Monoclinic Au2Al2SeTe3 from first principles

This crystal was derived from Cu2Al2SeTe3 (C2) by replacing Cu by Au.

VASP relaxed the cell in r2SCAN, with PBE PAW potentials (Al, Se, Te, Au), a 520 eV cutoff, Gaussian smearing of 0.1 eV. That geometry also served for the hybrid HSE06 (VASP). A copy was also relaxed with PBEsol (VASP).

Computing times, on virtual CPUs of a shared Intel Xeon server
Method | k-points | One run
r2SCAN (VASP) | 7×7×7 | 3.6 min on 16 CPUs
PBEsol (VASP) | 7×7×7 | 4.8 min on 2 CPUs
MS2 (VASP) | 7×7×7 | 8.8 min on 6 CPUs
HSE06 (VASP) | 6×6×6 | 30 min on 16 CPUs
One run is the wall time to compute the 8-atom cell from scratch, at fixed geometry with those k-points, plus any analysis of its bands, orbitals and charges, which differs between methods. HSE06 (VASP) takes its exact exchange from every second k-point along each axis.

Spin-orbit coupling is left out of the properties listed below, though the crystal holds Te.

data_Au2Al2SeTe3
_symmetry_space_group_name_H-M 'C2'
_symmetry_Int_Tables_number 5
_cell_length_a 13.4
_cell_length_b 6.206
_cell_length_c 6.172
_cell_angle_alpha 90
_cell_angle_beta 117.02
_cell_angle_gamma 90
loop_
_atom_site_label
_atom_site_fract_x
_atom_site_fract_y
_atom_site_fract_z
Al1 0.1175 0.4762 0.3867
Au1 0.371 0.4922 0.1075
Se1 0 0.2572 0.5
Te1 0 0.7165 0
Te2 0.2523 0.2466 0.2718

Al has 1 Se at 2.41 and 3 Te at 2.64 Å.

Property | r2SCAN | HSE06 | PBEsol
Band gap (eV) | 0.72 | 1.15 | 0.13
Formation energy (eV/atom) | −0.398 | n/a | −0.277
Volume per atom (Å³) | 28.58 | n/a | 28.01
Harmonic-mean electron mass (m_e) | 0.085 | n/a | n/a
Harmonic-mean hole mass (m_e) | 0.19 | n/a | n/a

In r2SCAN the gap is direct; the valence edge is mainly Te p and Au d; the conduction edge is mainly Te s, Au s and Al s. Hartree-Fock in the program VASP has no result, as it failed a test of convergence.

At 0 K, the machine-learned potential SevenNet-0 finds a vibration that is very soft or unstable.